Relaxed structures: ZnWO4

The amount of N in ZnWO4 was varied, by putting it in place of one O atom (3-fold site) in cells of 24 and 12 atoms. In each cell the atoms and the lattice relaxed.

N substituting for O (3-fold site) in ZnWO4 (P2/c), 6.25% N, spin-polarized, relaxed in r2SCAN:
24
Lattice="-4.6387 0.003 -4.9352 4.7269 0.0165 -4.923 -4.691 -5.7421 0.0049" pbc="T T T"
Zn -2.279 -3.868 -8.642
W 0.095 -1.029 -8.623
O -3.382 -2.163 -7.875
O -3.593 -5.137 -7.713
O -0.944 -0.582 -7.071
O -1.17 -3.569 -6.88
W -4.623 -4.664 -6.192
Zn -2.286 -1.822 -6.188
O -3.47 -3.589 -5.357
O 1.221 -3.566 -5.432
O -3.596 -0.596 -5.232
O 1.074 -0.607 -5.24
N -5.686 -5.116 -4.567
O -0.977 -5.111 -4.597
O -5.832 -2.127 -4.458
O -1.177 -2.125 -4.465
Zn -2.327 -3.906 -3.678
W 0.034 -1.056 -3.704
O -3.46 -2.165 -2.944
O -3.681 -5.125 -2.794
O -0.961 -0.642 -2.118
O -1.179 -3.567 -2.012
W -4.706 -4.698 -1.228
Zn -2.33 -1.843 -1.23

N substituting for O (3-fold site) in ZnWO4 (P2/c), 6.25% N, spin-polarized, relaxed in PBEsol:
24
Lattice="-4.6252 0.006 -4.9282 4.7137 0.0119 -4.9164 -4.673 -5.7271 0.0043" pbc="T T T"
Zn -2.26 -3.866 -8.634
W 0.099 -1.016 -8.606
O -3.366 -2.156 -7.87
O -3.579 -5.126 -7.708
O -0.945 -0.583 -7.054
O -1.17 -3.563 -6.871
W -4.616 -4.662 -6.172
Zn -2.285 -1.83 -6.181
O -3.448 -3.572 -5.354
O 1.229 -3.561 -5.425
O -3.578 -0.584 -5.23
O 1.075 -0.605 -5.245
N -5.655 -5.105 -4.553
O -0.974 -5.103 -4.582
O -5.817 -2.117 -4.452
O -1.181 -2.124 -4.461
Zn -2.317 -3.882 -3.676
W 0.035 -1.044 -3.704
O -3.442 -2.16 -2.938
O -3.668 -5.11 -2.804
O -0.956 -0.639 -2.107
O -1.182 -3.56 -2.008
W -4.692 -4.695 -1.224
Zn -2.32 -1.849 -1.225

N substituting for O (3-fold site) in ZnWO4 (P2/c), 12.5% N, spin-polarized, relaxed in r2SCAN:
12
Lattice="-4.6901 -0.012 -0.0138 0.0358 0.0203 -4.9502 -0.0145 -5.7418 0.0231" pbc="T T T"
N -1.017 -5.106 -4.564
O -1.172 -2.095 -4.482
Zn -2.346 -3.888 -3.711
W -4.64 -1.054 -3.735
O -3.442 -2.178 -2.958
O -3.683 -5.143 -2.811
O -0.958 -0.624 -2.119
O -1.218 -3.565 -1.982
W -0.024 -4.678 -1.255
Zn -2.33 -1.837 -1.265
O -3.554 -3.608 -0.455
O -3.629 -0.625 -0.31

N substituting for O (3-fold site) in ZnWO4 (P2/c), 12.5% N, spin-polarized, relaxed in PBEsol:
12
Lattice="-4.6703 -0.0045 -0.014 0.0354 0.0181 -4.9426 -0.0053 -5.7239 0.0206" pbc="T T T"
N -0.999 -5.094 -4.552
O -1.17 -2.091 -4.48
Zn -2.322 -3.874 -3.711
W -4.619 -1.031 -3.727
O -3.418 -2.169 -2.962
O -3.662 -5.119 -2.817
O -0.956 -0.626 -2.109
O -1.218 -3.558 -1.98
Zn -2.327 -1.846 -1.261
W -0.028 -4.674 -1.236
O -3.518 -3.577 -0.463
O -3.604 -0.603 -0.318
